Relaxed structures: Mg2Cu3Si

Films of Mg2Cu3Si with (10-10) faces were cut to different thicknesses. Each has the bulk's composition, and bare surfaces. Indices refer to the conventional cell of the ordered crystal (P63/mmc). The in-plane lattice was held at the bulk's, and all atoms relaxed.

Mg2Cu3Si (P63/mmc), relaxed in PBEsol (GPAW):
{"group": "P6_3/mmc", "cell": {"a": 4.979, "c": 7.806}, "sites": [["Cu", "6h", 0.1687, 0.3373, 0.75], ["Mg", "4f", "1/3", "2/3", 0.0613], ["Si", "2a", 0, 0, 0]]}

The (10-10) surface of Mg2Cu3Si (P63/mmc), 4.3 Å film, relaxed in r2SCAN (VASP):
12
Lattice="4.9777 0 0 0 7.8111 0 0 0 15.9024" pbc="T T F"
Mg 0 0.413 6.527
Cu 2.489 1.953 6.52
Mg 0 3.492 6.527
Cu 1.193 5.858 7.301
Cu 3.785 5.858 7.301
Si 2.489 0 7.951
Si 2.489 3.906 7.951
Cu 1.193 1.953 8.601
Cu 3.785 1.953 8.601
Mg 0 4.319 9.376
Cu 2.489 5.858 9.382
Mg 0 7.398 9.376

The (10-10) surface of Mg2Cu3Si (P63/mmc), 4.3 Å film, relaxed in PBEsol (GPAW):
12
Lattice="4.9788 0 0 0 7.8061 0 0 0 15.9024" pbc="T T F"
Mg 0 0.411 6.517
Cu 2.489 1.952 6.509
Mg 0 3.492 6.517
Cu 1.194 5.855 7.299
Cu 3.785 5.855 7.299
Si 2.489 0 7.951
Si 2.489 3.903 7.951
Cu 1.194 1.952 8.603
Cu 3.785 1.952 8.603
Mg 0 4.314 9.385
Cu 2.489 5.855 9.394
Mg 0 7.395 9.385

The (10-10) surface of Mg2Cu3Si (P63/mmc), 8.6 Å film, relaxed in r2SCAN (VASP):
24
Lattice="4.9777 0 0 0 7.8111 0 0 0 20.2072" pbc="T T F"
Mg 0 0.428 6.498
Cu 2.489 1.953 6.539
Mg 0 3.478 6.498
Cu 1.191 5.858 7.311
Cu 3.787 5.858 7.311
Si 2.489 3.909 7.831
Si 2.489 7.807 7.831
Cu 1.239 1.953 8.705
Cu 3.738 1.953 8.705
Mg 0 4.366 9.387
Cu 2.489 5.858 9.413
Mg 0 7.351 9.387
Mg 2.489 0.46 10.821
Cu 0 1.953 10.795
Mg 2.489 3.446 10.821
Cu 1.249 5.858 11.502
Cu 3.728 5.858 11.502
Si 0 0.004 12.376
Si 0 3.902 12.376
Cu 1.298 1.953 12.896
Cu 3.68 1.953 12.896
Mg 2.489 4.333 13.709
Cu 0 5.858 13.668
Mg 2.489 7.383 13.709

The (10-10) surface of Mg2Cu3Si (P63/mmc), 8.6 Å film, relaxed in PBEsol (GPAW):
24
Lattice="4.9788 0 0 0 7.8061 0 0 0 20.2072" pbc="T T F"
Mg 0 0.426 6.489
Cu 2.489 1.952 6.531
Mg 0 3.477 6.489
Cu 1.191 5.855 7.304
Cu 3.787 5.855 7.304
Si 2.489 3.908 7.833
Si 2.489 7.801 7.833
Cu 1.237 1.952 8.704
Cu 3.741 1.952 8.704
Mg 0 4.366 9.385
Cu 2.489 5.855 9.414
Mg 0 7.343 9.385
Mg 2.489 0.463 10.822
Cu 0 1.952 10.793
Mg 2.489 3.44 10.822
Cu 1.252 5.855 11.503
Cu 3.727 5.855 11.503
Si 0 0.005 12.375
Si 0 3.898 12.375
Cu 1.298 1.952 12.904
Cu 3.681 1.952 12.904
Mg 2.489 4.329 13.719
Cu 0 5.855 13.676
Mg 2.489 7.38 13.719

The (10-10) surface of Mg2Cu3Si (P63/mmc), 12.9 Å film, relaxed in r2SCAN (VASP):
36
Lattice="4.9777 0 0 0 7.8111 0 0 0 24.5121" pbc="T T F"
Mg 0 0.422 6.498
Mg 0 3.483 6.498
Cu 2.489 1.953 6.565
Cu 1.191 5.858 7.297
Cu 3.787 5.858 7.297
Si 2.489 3.917 7.863
Si 2.489 7.8 7.863
Cu 1.237 1.953 8.715
Cu 3.741 1.953 8.715
Mg 0 4.365 9.382
Cu 2.489 5.858 9.408
Mg 0 7.352 9.382
Mg 2.489 0.473 10.821
Cu 0 1.953 10.827
Mg 2.489 3.432 10.821
Cu 1.253 5.858 11.51
Cu 3.724 5.858 11.51
Si 0 0 12.256
Si 0 3.906 12.256
Cu 1.253 1.953 13.002
Cu 3.724 1.953 13.002
Mg 2.489 4.379 13.691
Cu 0 5.858 13.685
Mg 2.489 7.338 13.691
Mg 0 0.459 15.13
Cu 2.489 1.953 15.105
Mg 0 3.446 15.13
Cu 1.237 5.858 15.797
Cu 3.741 5.858 15.797
Si 2.489 0.011 16.649
Si 2.489 3.894 16.649
Cu 1.191 1.953 17.215
Cu 3.787 1.953 17.215
Cu 2.489 5.858 17.947
Mg 0 4.328 18.014
Mg 0 7.389 18.014

The (10-10) surface of Mg2Cu3Si (P63/mmc), 12.9 Å film, relaxed in PBEsol (GPAW):
36
Lattice="4.9788 0 0 0 7.8061 0 0 0 24.5121" pbc="T T F"
Mg 0 0.422 6.487
Mg 0 3.481 6.487
Cu 2.489 1.952 6.553
Cu 1.191 5.855 7.292
Cu 3.788 5.855 7.292
Si 2.489 3.914 7.86
Si 2.489 7.795 7.86
Cu 1.235 1.952 8.714
Cu 3.744 1.952 8.714
Mg 0 4.366 9.379
Cu 2.489 5.855 9.41
Mg 0 7.343 9.379
Mg 2.489 0.476 10.82
Cu 0 1.952 10.823
Mg 2.489 3.427 10.82
Cu 1.256 5.855 11.51
Cu 3.723 5.855 11.51
Si 0 0 12.256
Si 0 3.903 12.256
Cu 1.256 1.952 13.002
Cu 3.723 1.952 13.002
Mg 2.489 4.379 13.692
Cu 0 5.855 13.689
Mg 2.489 7.33 13.692
Mg 0 0.463 15.133
Cu 2.489 1.952 15.102
Mg 0 3.44 15.133
Cu 1.235 5.855 15.798
Cu 3.744 5.855 15.798
Si 2.489 0.011 16.652
Si 2.489 3.892 16.652
Cu 1.191 1.952 17.22
Cu 3.788 1.952 17.22
Mg 0 4.325 18.025
Cu 2.489 5.855 17.959
Mg 0 7.384 18.025
